Relaxed structures: TiCo4Cu

One point defect at a time was put into TiCo4Cu: Co-on-Ti antisite; Cu vacancy; Ti-on-Cu antisite. The perfect cell has 24 atoms. Its lattice was held, and the atoms relaxed.

TiCo4Cu (F-43m), spin-polarized, relaxed in r2SCAN+rVV10 (doubtful):
{"group": "F-43m", "cell": {"a": 6.581}, "sites": [["Co", "16e", 0.1251, 0.1251, 0.6251], ["Cu", "4c", 0.25, 0.25, 0.25], ["Ti", "4a", 0, 0, 0]]}

A neutral Co-on-Ti antisite in TiCo4Cu (F-43m), 24-atom cell, spin-polarized, relaxed in r2SCAN (doubtful):
{"group": "P-43m", "cell": {"a": 6.604}, "sites": [["Co", "1a", 0, 0, 0], ["Co", "4e", 0.3753, 0.3753, 0.6247], ["Co", "12i", 0.1239, 0.1239, 0.6281], ["Cu", "4e", 0.2483, 0.2483, 0.2483], ["Ti", "3c", 0, 0.5, 0.5]]}

A neutral Co-on-Ti antisite in TiCo4Cu (F-43m), 24-atom cell, spin-polarized, relaxed in PBEsol (doubtful):
{"group": "P-43m", "cell": {"a": 6.504}, "sites": [["Co", "1a", 0, 0, 0], ["Co", "4e", 0.3751, 0.3751, 0.6249], ["Co", "12i", 0.1233, 0.1233, 0.6275], ["Cu", "4e", 0.2492, 0.2492, 0.2492], ["Ti", "3c", 0, 0.5, 0.5]]}

A neutral Co-on-Ti antisite in TiCo4Cu (F-43m), 24-atom cell, spin-polarized, relaxed in r2SCAN+rVV10 (doubtful):
{"group": "P-43m", "cell": {"a": 6.581}, "sites": [["Co", "1a", 0, 0, 0], ["Co", "4e", 0.3753, 0.3753, 0.6247], ["Co", "12i", 0.1238, 0.1238, 0.6281], ["Cu", "4e", 0.2483, 0.2483, 0.2483], ["Ti", "3c", 0, 0.5, 0.5]]}

A neutral Cu vacancy in TiCo4Cu (F-43m), 24-atom cell, spin-polarized, relaxed in r2SCAN (doubtful):
{"group": "P-43m", "cell": {"a": 6.604}, "sites": [["Co", "4e", 0.1247, 0.1247, 0.8753], ["Co", "12i", 0.124, 0.3746, 0.6254], ["Cu", "3d", 0, 0, 0.5], ["Ti", "4e", 0.2511, 0.2511, 0.2511]]}

A neutral Cu vacancy in TiCo4Cu (F-43m), 24-atom cell, spin-polarized, relaxed in PBEsol:
{"group": "P-43m", "cell": {"a": 6.504}, "sites": [["Co", "4e", 0.1252, 0.1252, 0.8748], ["Co", "12i", 0.1238, 0.374, 0.626], ["Cu", "3d", 0, 0, 0.5], ["Ti", "4e", 0.2528, 0.2528, 0.2528]]}

A neutral Cu vacancy in TiCo4Cu (F-43m), 24-atom cell, spin-polarized, relaxed in r2SCAN+rVV10 (doubtful):
{"group": "P-43m", "cell": {"a": 6.581}, "sites": [["Co", "4e", 0.1247, 0.1247, 0.8752], ["Co", "12i", 0.1242, 0.3746, 0.6254], ["Cu", "3d", 0, 0, 0.5], ["Ti", "4e", 0.2512, 0.2512, 0.2512]]}

A neutral Ti-on-Cu antisite in TiCo4Cu (F-43m), 24-atom cell, spin-polarized, relaxed in r2SCAN (doubtful):
{"group": "P-43m", "cell": {"a": 6.604}, "sites": [["Co", "4e", 0.1248, 0.1248, 0.8752], ["Co", "12i", 0.125, 0.3746, 0.6254], ["Cu", "3d", 0, 0, 0.5], ["Ti", "1b", 0.5, 0.5, 0.5], ["Ti", "4e", 0.2398, 0.2398, 0.2398]]}

A neutral Ti-on-Cu antisite in TiCo4Cu (F-43m), 24-atom cell, spin-polarized, relaxed in PBEsol:
{"group": "P-43m", "cell": {"a": 6.504}, "sites": [["Co", "4e", 0.1262, 0.1262, 0.8739], ["Co", "12i", 0.125, 0.3749, 0.6251], ["Cu", "3d", 0, 0, 0.5], ["Ti", "1b", 0.5, 0.5, 0.5], ["Ti", "4e", 0.2423, 0.2423, 0.2423]]}

A neutral Ti-on-Cu antisite in TiCo4Cu (F-43m), 24-atom cell, spin-polarized, relaxed in r2SCAN+rVV10 (doubtful):
{"group": "P-43m", "cell": {"a": 6.581}, "sites": [["Co", "4e", 0.1249, 0.1249, 0.8751], ["Co", "12i", 0.1249, 0.3745, 0.6255], ["Cu", "3d", 0, 0, 0.5], ["Ti", "1b", 0.5, 0.5, 0.5], ["Ti", "4e", 0.24, 0.24, 0.24]]}
